Relaxed structures: NbSi2

Films of NbSi2 with (0001) faces were cut to different thicknesses. Each has the bulk's composition, and bare surfaces. The in-plane lattice was held at the bulk's, and all atoms relaxed.

The (0001) surface of NbSi2 (P6222), 4.4 Å film, relaxed in PBEsol (GPAW):
6
Lattice="4.7709 0 0 -2.3855 4.1317 0 0 0 15.1892" pbc="T T F"
Si 1.152 0.828 6.444
Si 1.333 3.477 6.444
Nb -1.093 2.238 6.674
Nb -0.1 3.96 8.516
Si 0.041 1.238 8.745
Si 2.244 2.72 8.745
